Relaxed structures: HfTi3Si4

Biaxial strain was applied to HfTi3Si4 in the (001) plane. Positive strain is tensile. Indices refer to the conventional cell of the ordered crystal (Pm). The atoms and the rest of the lattice relaxed, so that the only stress is the imposed one.

HfTi3Si4 (Pm), -1.5% biaxial strain in the (001) plane, relaxed in PBE (Quantum ESPRESSO):
{"group": "Pm", "cell": {"a": 5.003, "b": 3.625, "c": 6.735, "beta": 90.48}, "sites": [["Hf", "1a", 0.8703, 0, 0.821], ["Si", "1a", 0.1511, 0, 0.4527], ["Si", "1a", 0.3556, 0, 0.9616], ["Si", "1b", 0.641, 0.5, 0.0544], ["Si", "1b", 0.8534, 0.5, 0.5317], ["Ti", "1a", 0.6278, 0, 0.322], ["Ti", "1b", 0.1274, 0.5, 0.1786], ["Ti", "1b", 0.3734, 0.5, 0.678]]}

HfTi3Si4 (Pm), -3% biaxial strain in the (001) plane, relaxed in PBE (Quantum ESPRESSO):
{"group": "Pm", "cell": {"a": 4.927, "b": 3.57, "c": 6.834, "beta": 90.44}, "sites": [["Hf", "1a", 0.8699, 0, 0.818], ["Si", "1a", 0.153, 0, 0.4537], ["Si", "1a", 0.3537, 0, 0.9628], ["Si", "1b", 0.6434, 0.5, 0.0536], ["Si", "1b", 0.851, 0.5, 0.531], ["Ti", "1a", 0.6284, 0, 0.3192], ["Ti", "1b", 0.1277, 0.5, 0.1812], ["Ti", "1b", 0.3729, 0.5, 0.6805]]}

HfTi3Si4 (Pm), -4.5% biaxial strain in the (001) plane, relaxed in PBE (Quantum ESPRESSO):
{"group": "Pm", "cell": {"a": 4.85, "b": 3.515, "c": 6.947, "beta": 90.4}, "sites": [["Hf", "1a", 0.8691, 0, 0.8146], ["Si", "1a", 0.1554, 0, 0.455], ["Si", "1a", 0.3513, 0, 0.9644], ["Si", "1b", 0.6463, 0.5, 0.0524], ["Si", "1b", 0.848, 0.5, 0.53], ["Ti", "1a", 0.6293, 0, 0.3159], ["Ti", "1b", 0.1283, 0.5, 0.1844], ["Ti", "1b", 0.3722, 0.5, 0.6832]]}

HfTi3Si4 (Pm), -4.5% biaxial strain in the (001) plane, other dimensions held, relaxed in PBE (Quantum ESPRESSO):
{"group": "Pm", "cell": {"a": 4.85, "b": 3.515, "c": 6.646, "beta": 90.49}, "sites": [["Hf", "1a", 0.8695, 0, 0.8189], ["Si", "1a", 0.1533, 0, 0.4535], ["Si", "1a", 0.3537, 0, 0.9629], ["Si", "1b", 0.6429, 0.5, 0.0542], ["Si", "1b", 0.8514, 0.5, 0.5303], ["Ti", "1a", 0.6282, 0, 0.3202], ["Ti", "1b", 0.1279, 0.5, 0.1803], ["Ti", "1b", 0.3731, 0.5, 0.6797]]}
